Relaxed structures: YRh

One point defect at a time was put into YRh: Y vacancy; Rh-on-Y antisite. The perfect cell has 32 atoms. Its lattice was held, and the atoms relaxed.

A neutral Y vacancy in YRh (Pm-3m), 32-atom cell, relaxed in r2SCAN:
{"group": "Fm-3m", "cell": {"a": 13.661}, "sites": [["Rh", "32f", 0.1242, 0.1242, 0.3758], ["Rh", "32f", 0.1288, 0.1288, 0.1288], ["Y", "4b", 0, 0, 0.5], ["Y", "8c", 0.25, 0.25, 0.25], ["Y", "24d", 0, 0.25, 0.25], ["Y", "24e", 0, 0, 0.236]]}

A neutral Y vacancy in YRh (Pm-3m), 32-atom cell, relaxed in PBEsol:
{"group": "Fm-3m", "cell": {"a": 13.53}, "sites": [["Rh", "32f", 0.1242, 0.1242, 0.3758], ["Rh", "32f", 0.1287, 0.1287, 0.1287], ["Y", "4b", 0, 0, 0.5], ["Y", "8c", 0.25, 0.25, 0.25], ["Y", "24d", 0, 0.25, 0.25], ["Y", "24e", 0, 0, 0.2365]]}

A neutral Rh-on-Y antisite in YRh (Pm-3m), 32-atom cell, relaxed in r2SCAN:
{"group": "Fm-3m", "cell": {"a": 13.661}, "sites": [["Rh", "4a", 0, 0, 0], ["Rh", "32f", 0.1247, 0.1247, 0.3753], ["Rh", "32f", 0.1264, 0.1264, 0.1264], ["Y", "4b", 0, 0, 0.5], ["Y", "8c", 0.25, 0.25, 0.25], ["Y", "24d", 0, 0.25, 0.25], ["Y", "24e", 0, 0, 0.2349]]}

A neutral Rh-on-Y antisite in YRh (Pm-3m), 32-atom cell, relaxed in PBEsol:
{"group": "Fm-3m", "cell": {"a": 13.53}, "sites": [["Rh", "4a", 0, 0, 0], ["Rh", "32f", 0.1248, 0.1248, 0.3752], ["Rh", "32f", 0.1264, 0.1264, 0.1264], ["Y", "4b", 0, 0, 0.5], ["Y", "8c", 0.25, 0.25, 0.25], ["Y", "24d", 0, 0.25, 0.25], ["Y", "24e", 0, 0, 0.2356]]}
